Relaxed structures: Nb3Al

The amount of Zr in Nb3Al was varied, by putting it in place of one Nb atom in cells of 32, 16 and 8 atoms. In each cell the atoms and the lattice relaxed.

Nb3Al (Pm-3n), relaxed in rSCAN (VASP):
{"group": "Pm-3n", "cell": {"a": 5.2}, "sites": [["Al", "2a", 0, 0, 0], ["Nb", "6c", 0, 0.5, 0.25]]}

Zr substituting for Nb in Nb3Al (Pm-3n), 4.17% Zr, relaxed in r2SCAN (VASP):
{"group": "I-4m2", "cell": {"a": 10.37, "c": 10.428}, "sites": [["Al", "8i", 0, 0.2517, 0.3776], ["Al", "8i", 0, 0.2519, 0.8725], ["Nb", "2b", 0, 0, 0.5], ["Nb", "2c", 0, 0.5, 0.25], ["Nb", "2d", 0, 0.5, 0.75], ["Nb", "4e", 0, 0, 0.2604], ["Nb", "4f", 0, 0.5, 0.5035], ["Nb", "16j", 0.122, 0.2524, 0.1287], ["Nb", "16j", 0.1267, 0.2508, 0.6242], ["Zr", "2a", 0, 0, 0]]}

Zr substituting for Nb in Nb3Al (Pm-3n), 4.17% Zr, relaxed in PBEsol (GPAW):
{"group": "I-4m2", "cell": {"a": 10.286, "c": 10.35}, "sites": [["Al", "8i", 0, 0.2508, 0.3767], ["Al", "8i", 0, 0.2523, 0.8735], ["Nb", "2b", 0, 0, 0.5], ["Nb", "2c", 0, 0.5, 0.25], ["Nb", "2d", 0, 0.5, 0.75], ["Nb", "4e", 0, 0, 0.2574], ["Nb", "4f", 0, 0.5, 0.5011], ["Nb", "16j", 0.1233, 0.2521, 0.1282], ["Nb", "16j", 0.1251, 0.2507, 0.6244], ["Zr", "2a", 0, 0, 0]]}

Zr substituting for Nb in Nb3Al (Pm-3n), 8.33% Zr, relaxed in r2SCAN (VASP):
{"group": "I-42m", "cell": {"a": 7.359, "c": 10.446}, "sites": [["Al", "8i", 0.2487, 0.2487, 0.8752], ["Nb", "2a", 0, 0, 0], ["Nb", "4e", 0, 0, 0.2427], ["Nb", "16j", 0.1236, 0.3732, 0.1279], ["Zr", "2b", 0, 0, 0.5]]}

Zr substituting for Nb in Nb3Al (Pm-3n), 8.33% Zr, relaxed in PBEsol (GPAW):
{"group": "I-42m", "cell": {"a": 7.303, "c": 10.352}, "sites": [["Al", "8i", 0.2486, 0.2486, 0.8752], ["Nb", "2a", 0, 0, 0], ["Nb", "4e", 0, 0, 0.2438], ["Nb", "16j", 0.1235, 0.3735, 0.1276], ["Zr", "2b", 0, 0, 0.5]]}

Zr substituting for Nb in Nb3Al (Pm-3n), 16.7% Zr, relaxed in r2SCAN (VASP):
{"group": "P-4m2", "cell": {"a": 5.246, "c": 5.218}, "sites": [["Al", "2g", 0, 0.5, 0.2513], ["Nb", "1d", 0, 0, 0.5], ["Nb", "4k", 0.2551, 0.5, 0.7408], ["Zr", "1a", 0, 0, 0]]}

Zr substituting for Nb in Nb3Al (Pm-3n), 16.7% Zr, relaxed in PBEsol (GPAW):
{"group": "P-4m2", "cell": {"a": 5.206, "c": 5.17}, "sites": [["Al", "2g", 0, 0.5, 0.251], ["Nb", "1d", 0, 0, 0.5], ["Nb", "4k", 0.2554, 0.5, 0.7415], ["Zr", "1a", 0, 0, 0]]}

Zr substituting for Nb in Nb3Al (Pm-3n), 16.7% Zr, relaxed in rSCAN (VASP):
{"group": "P-4m2", "cell": {"a": 5.258, "c": 5.238}, "sites": [["Al", "2g", 0, 0.5, 0.2509], ["Nb", "1d", 0, 0, 0.5], ["Nb", "4k", 0.2533, 0.5, 0.7406], ["Zr", "1a", 0, 0, 0]]}

Zr substituting for Nb in Nb3Al (Pm-3n), 16.7% Zr, relaxed in PBE (CP2K):
{"group": "P-4m2", "cell": {"a": 5.258, "c": 5.28}, "sites": [["Al", "2g", 0, 0.5, 0.2523], ["Nb", "1d", 0, 0, 0.5], ["Nb", "4k", 0.2514, 0.5, 0.7421], ["Zr", "1a", 0, 0, 0]]}
